Relaxed structures: TiTa2W3

In TiTa2W3, every Ti atom was replaced by Nb, Mo or Hf. Each began in the structure of TiTa2W3, and the atoms and the lattice relaxed within its symmetry.

TiTa2W3 (P-3m1), relaxed in PBEsol (our DFT code):
{"group": "P-3m1", "cell": {"a": 4.527, "c": 5.488}, "sites": [["Ta", "2d", "1/3", "2/3", 0.832], ["Ti", "1a", 0, 0, 0], ["W", "1b", 0, 0, 0.5], ["W", "2d", "1/3", "2/3", 0.3329]]}

TiTa2W3 (P-3m1), relaxed in SCAN+rVV10 (VASP):
{"group": "P-3m1", "cell": {"a": 4.54, "c": 5.434}, "sites": [["Ta", "2d", "1/3", "2/3", 0.831], ["Ti", "1a", 0, 0, 0], ["W", "1b", 0, 0, 0.5], ["W", "2d", "1/3", "2/3", 0.3314]]}

TiTa2W3 (P-3m1), relaxed in r2SCAN+SOC (our DFT code):
{"group": "P-3m1", "cell": {"a": 4.561, "c": 5.51}, "sites": [["Ta", "2d", "1/3", "2/3", 0.8328], ["Ti", "1a", 0, 0, 0], ["W", "1b", 0, 0, 0.5], ["W", "2d", "1/3", "2/3", 0.3333]]}

NbTa2W3 (P-3m1), relaxed in PBEsol (our DFT code):
{"group": "P-3m1", "cell": {"a": 4.535, "c": 5.549}, "sites": [["Nb", "1a", 0, 0, 0], ["Ta", "2d", "1/3", "2/3", 0.8319], ["W", "1b", 0, 0, 0.5], ["W", "2d", "1/3", "2/3", 0.3379]]}

NbTa2W3 (P-3m1), relaxed in SCAN+rVV10 (VASP):
{"group": "P-3m1", "cell": {"a": 4.532, "c": 5.533}, "sites": [["Nb", "1a", 0, 0, 0], ["Ta", "2d", "1/3", "2/3", 0.8311], ["W", "1b", 0, 0, 0.5], ["W", "2d", "1/3", "2/3", 0.3376]]}

NbTa2W3 (P-3m1), relaxed in r2SCAN+SOC (our DFT code):
{"group": "P-3m1", "cell": {"a": 4.561, "c": 5.584}, "sites": [["Nb", "1a", 0, 0, 0], ["Ta", "2d", "1/3", "2/3", 0.8323], ["W", "1b", 0, 0, 0.5], ["W", "2d", "1/3", "2/3", 0.3388]]}

MoTa2W3 (P-3m1), relaxed in PBEsol (our DFT code):
{"group": "P-3m1", "cell": {"a": 4.498, "c": 5.531}, "sites": [["Mo", "1a", 0, 0, 0], ["Ta", "2d", "1/3", "2/3", 0.8351], ["W", "1b", 0, 0, 0.5], ["W", "2d", "1/3", "2/3", 0.3378]]}

MoTa2W3 (P-3m1), relaxed in SCAN+rVV10 (VASP):
{"group": "P-3m1", "cell": {"a": 4.491, "c": 5.527}, "sites": [["Mo", "1a", 0, 0, 0], ["Ta", "2d", "1/3", "2/3", 0.8347], ["W", "1b", 0, 0, 0.5], ["W", "2d", "1/3", "2/3", 0.3378]]}

MoTa2W3 (P-3m1), relaxed in r2SCAN+SOC (our DFT code):
{"group": "P-3m1", "cell": {"a": 4.522, "c": 5.565}, "sites": [["Mo", "1a", 0, 0, 0], ["Ta", "2d", "1/3", "2/3", 0.8358], ["W", "1b", 0, 0, 0.5], ["W", "2d", "1/3", "2/3", 0.339]]}

HfTa2W3 (P-3m1), relaxed in PBEsol (our DFT code):
{"group": "P-3m1", "cell": {"a": 4.578, "c": 5.586}, "sites": [["Hf", "1a", 0, 0, 0], ["Ta", "2d", "1/3", "2/3", 0.8258], ["W", "1b", 0, 0, 0.5], ["W", "2d", "1/3", "2/3", 0.3355]]}

HfTa2W3 (P-3m1), relaxed in SCAN+rVV10 (VASP):
{"group": "P-3m1", "cell": {"a": 4.576, "c": 5.543}, "sites": [["Hf", "1a", 0, 0, 0], ["Ta", "2d", "1/3", "2/3", 0.8258], ["W", "1b", 0, 0, 0.5], ["W", "2d", "1/3", "2/3", 0.3349]]}

HfTa2W3 (P-3m1), relaxed in r2SCAN+SOC (our DFT code):
{"group": "P-3m1", "cell": {"a": 4.618, "c": 5.597}, "sites": [["Hf", "1a", 0, 0, 0], ["Ta", "2d", "1/3", "2/3", 0.8259], ["W", "1b", 0, 0, 0.5], ["W", "2d", "1/3", "2/3", 0.3344]]}

HfTa2W3 (P-3m1), held on the lattice of TiTa2W3, relaxed in r2SCAN (our DFT code):
{"group": "P-3m1", "cell": {"a": 4.563, "c": 5.504}, "sites": [["Hf", "1a", 0, 0, 0], ["Ta", "2d", "1/3", "2/3", 0.8273], ["W", "1b", 0, 0, 0.5], ["W", "2d", "1/3", "2/3", 0.3345]]}

HfTa2W3 (P-3m1), held on the lattice of TiTa2W3, relaxed in PBEsol (our DFT code):
{"group": "P-3m1", "cell": {"a": 4.527, "c": 5.488}, "sites": [["Hf", "1a", 0, 0, 0], ["Ta", "2d", "1/3", "2/3", 0.8273], ["W", "1b", 0, 0, 0.5], ["W", "2d", "1/3", "2/3", 0.3356]]}

HfTa2W3 (P-3m1), held on the lattice of TiTa2W3, relaxed in SCAN+rVV10 (VASP):
{"group": "P-3m1", "cell": {"a": 4.54, "c": 5.434}, "sites": [["Hf", "1a", 0, 0, 0], ["Ta", "2d", "1/3", "2/3", 0.8277], ["W", "1b", 0, 0, 0.5], ["W", "2d", "1/3", "2/3", 0.3344]]}

HfTa2W3 (P-3m1), held on the lattice of TiTa2W3, relaxed in r2SCAN+SOC (our DFT code):
{"group": "P-3m1", "cell": {"a": 4.561, "c": 5.51}, "sites": [["Hf", "1a", 0, 0, 0], ["Ta", "2d", "1/3", "2/3", 0.8275], ["W", "1b", 0, 0, 0.5], ["W", "2d", "1/3", "2/3", 0.3349]]}
